Relaxed structures: HfSnO4

In HfSnO4, every Hf atom was replaced by Ti or Zr. Each began in the structure of HfSnO4, and the atoms and the lattice relaxed within its symmetry.

HfSnO4 (I41/amd), relaxed in HSE06 (our DFT code):
{"group": "I4_1/amd", "origin": 2, "cell": {"a": 6.765, "c": 6.8}, "sites": [["Hf", "4b", 0, 0.25, 0.375], ["O", "16h", 0, 0.0583, 0.6657], ["Sn", "4a", 0, 0.25, 0.875]]}

HfSnO4 (I41/amd), relaxed in BEEF-vdW (VASP):
{"group": "I4_1/amd", "origin": 2, "cell": {"a": 6.809, "c": 6.909}, "sites": [["Hf", "4b", 0, 0.25, 0.375], ["O", "16h", 0, 0.0574, 0.6641], ["Sn", "4a", 0, 0.25, 0.875]]}

HfSnO4 (I41/amd), relaxed in r2SCAN+D3(BJ) (our DFT code):
{"group": "I4_1/amd", "origin": 2, "cell": {"a": 6.743, "c": 6.812}, "sites": [["Hf", "4b", 0, 0.25, 0.375], ["O", "16h", 0, 0.0583, 0.6646], ["Sn", "4a", 0, 0.25, 0.875]]}

HfSnO4 (I41/amd), relaxed in WC (SIESTA):
{"group": "I4_1/amd", "origin": 2, "cell": {"a": 6.748, "c": 6.862}, "sites": [["Hf", "4b", 0, 0.25, 0.375], ["O", "16h", 0, 0.0597, 0.6579], ["Sn", "4a", 0, 0.25, 0.875]]}

TiSnO4 (I41/amd), unstable to distortion according to a learned potential, relaxed in HSE06 (our DFT code):
{"group": "I4_1/amd", "origin": 2, "cell": {"a": 6.608, "c": 6.594}, "sites": [["O", "16h", 0, 0.0473, 0.193], ["Sn", "4a", 0, 0.25, 0.875], ["Ti", "4b", 0, 0.25, 0.375]]}

TiSnO4 (I41/amd), unstable to distortion according to a learned potential, relaxed in PBEsol (our DFT code):
{"group": "I4_1/amd", "origin": 2, "cell": {"a": 6.641, "c": 6.575}, "sites": [["O", "16h", 0, 0.0484, 0.1911], ["Sn", "4a", 0, 0.25, 0.875], ["Ti", "4b", 0, 0.25, 0.375]]}

TiSnO4 (I41/amd), unstable to distortion according to a learned potential, relaxed in r2SCAN (our DFT code):
{"group": "I4_1/amd", "origin": 2, "cell": {"a": 6.627, "c": 6.599}, "sites": [["O", "16h", 0, 0.0481, 0.1911], ["Sn", "4a", 0, 0.25, 0.875], ["Ti", "4b", 0, 0.25, 0.375]]}

TiSnO4 (I41/amd), unstable to distortion according to a learned potential, relaxed in LDA (GPAW):
{"group": "I4_1/amd", "origin": 2, "cell": {"a": 6.57, "c": 6.514}, "sites": [["O", "16h", 0, 0.0478, 0.1902], ["Sn", "4a", 0, 0.25, 0.875], ["Ti", "4b", 0, 0.25, 0.375]]}

TiSnO4 (I41/amd), unstable to distortion according to a learned potential, relaxed in BEEF-vdW (VASP):
{"group": "I4_1/amd", "origin": 2, "cell": {"a": 6.722, "c": 6.713}, "sites": [["O", "16h", 0, 0.0478, 0.1935], ["Sn", "4a", 0, 0.25, 0.875], ["Ti", "4b", 0, 0.25, 0.375]]}

TiSnO4 (I41/amd), unstable to distortion according to a learned potential, relaxed in r2SCAN+D3(BJ) (our DFT code):
{"group": "I4_1/amd", "origin": 2, "cell": {"a": 6.612, "c": 6.58}, "sites": [["O", "16h", 0, 0.0483, 0.1906], ["Sn", "4a", 0, 0.25, 0.875], ["Ti", "4b", 0, 0.25, 0.375]]}

ZrSnO4 (I41/amd), relaxed in HSE06 (our DFT code) (doubtful: two programs disagree under PBEsol):
{"group": "I4_1/amd", "origin": 2, "cell": {"a": 6.786, "c": 6.815}, "sites": [["O", "16h", 0, 0.0577, 0.6671], ["Sn", "4a", 0, 0.25, 0.875], ["Zr", "4b", 0, 0.25, 0.375]]}

ZrSnO4 (I41/amd), relaxed in r2SCAN (our DFT code) (doubtful: two programs disagree under PBEsol):
{"group": "I4_1/amd", "origin": 2, "cell": {"a": 6.8, "c": 6.841}, "sites": [["O", "16h", 0, 0.058, 0.6664], ["Sn", "4a", 0, 0.25, 0.875], ["Zr", "4b", 0, 0.25, 0.375]]}

ZrSnO4 (I41/amd), relaxed in LDA (GPAW):
{"group": "I4_1/amd", "origin": 2, "cell": {"a": 6.708, "c": 6.734}, "sites": [["O", "16h", 0, 0.0593, 0.6629], ["Sn", "4a", 0, 0.25, 0.875], ["Zr", "4b", 0, 0.25, 0.375]]}

ZrSnO4 (I41/amd), relaxed in BEEF-vdW (VASP):
{"group": "I4_1/amd", "origin": 2, "cell": {"a": 6.867, "c": 6.936}, "sites": [["O", "16h", 0, 0.0573, 0.6661], ["Sn", "4a", 0, 0.25, 0.875], ["Zr", "4b", 0, 0.25, 0.375]]}

ZrSnO4 (I41/amd), relaxed in r2SCAN+D3(BJ) (our DFT code):
{"group": "I4_1/amd", "origin": 2, "cell": {"a": 6.783, "c": 6.83}, "sites": [["O", "16h", 0, 0.0581, 0.6661], ["Sn", "4a", 0, 0.25, 0.875], ["Zr", "4b", 0, 0.25, 0.375]]}

ZrSnO4 (I41/amd), relaxed in WC (SIESTA):
{"group": "I4_1/amd", "origin": 2, "cell": {"a": 6.809, "c": 6.872}, "sites": [["O", "16h", 0, 0.06, 0.6592], ["Sn", "4a", 0, 0.25, 0.875], ["Zr", "4b", 0, 0.25, 0.375]]}

TiSnO4 (I41/amd), held on the lattice of HfSnO4, relaxed in HSE06 (our DFT code):
{"group": "I4_1/amd", "origin": 2, "cell": {"a": 6.765, "c": 6.8}, "sites": [["O", "16h", 0, 0.0438, 0.2009], ["Sn", "4a", 0, 0.25, 0.875], ["Ti", "4b", 0, 0.25, 0.375]]}

TiSnO4 (I41/amd), held on the lattice of HfSnO4, relaxed in PBEsol (our DFT code):
{"group": "I4_1/amd", "origin": 2, "cell": {"a": 6.756, "c": 6.798}, "sites": [["O", "16h", 0, 0.0465, 0.197], ["Sn", "4a", 0, 0.25, 0.875], ["Ti", "4b", 0, 0.25, 0.375]]}

TiSnO4 (I41/amd), held on the lattice of HfSnO4, relaxed in r2SCAN (our DFT code):
{"group": "I4_1/amd", "origin": 2, "cell": {"a": 6.759, "c": 6.822}, "sites": [["O", "16h", 0, 0.0454, 0.1978], ["Sn", "4a", 0, 0.25, 0.875], ["Ti", "4b", 0, 0.25, 0.375]]}

TiSnO4 (I41/amd), held on the lattice of HfSnO4, relaxed in LDA (GPAW):
{"group": "I4_1/amd", "origin": 2, "cell": {"a": 6.686, "c": 6.719}, "sites": [["O", "16h", 0, 0.0458, 0.1958], ["Sn", "4a", 0, 0.25, 0.875], ["Ti", "4b", 0, 0.25, 0.375]]}

TiSnO4 (I41/amd), held on the lattice of HfSnO4, relaxed in BEEF-vdW (VASP):
{"group": "I4_1/amd", "origin": 2, "cell": {"a": 6.81, "c": 6.909}, "sites": [["O", "16h", 0, 0.0459, 0.1987], ["Sn", "4a", 0, 0.25, 0.875], ["Ti", "4b", 0, 0.25, 0.375]]}

TiSnO4 (I41/amd), held on the lattice of HfSnO4, relaxed in r2SCAN+D3(BJ) (our DFT code):
{"group": "I4_1/amd", "origin": 2, "cell": {"a": 6.743, "c": 6.812}, "sites": [["O", "16h", 0, 0.0456, 0.1973], ["Sn", "4a", 0, 0.25, 0.875], ["Ti", "4b", 0, 0.25, 0.375]]}
